Relaxed structures: Si3C2Ge

In Si3C2Ge, every Si atom was replaced by Sn or Pb. Each began in the structure of Si3C2Ge, and the atoms and the lattice relaxed within its symmetry.

Si3C2Ge (P3m1), unstable to distortion according to a learned potential, relaxed in PBE (GPAW):
{"group": "P3m1", "cell": {"a": 3.212, "c": 8.865}, "sites": [["C", "1b", "1/3", "2/3", 0.0246], ["C", "1c", "2/3", "1/3", 0.3073], ["Ge", "1a", 0, 0, 0.6469], ["Si", "1a", 0, 0, 0.3709], ["Si", "1b", "1/3", "2/3", 0.8101], ["Si", "1c", "2/3", "1/3", 0.0902]]}

Sn3C2Ge (P3m1), relaxed in PBE (GPAW):
{"group": "P3m1", "cell": {"a": 3.796, "c": 9.763}, "sites": [["C", "1b", "1/3", "2/3", 0.0184], ["C", "1c", "2/3", "1/3", 0.3141], ["Ge", "1a", 0, 0, 0.6572], ["Sn", "1a", 0, 0, 0.3818], ["Sn", "1b", "1/3", "2/3", 0.7921], ["Sn", "1c", "2/3", "1/3", 0.0864]]}
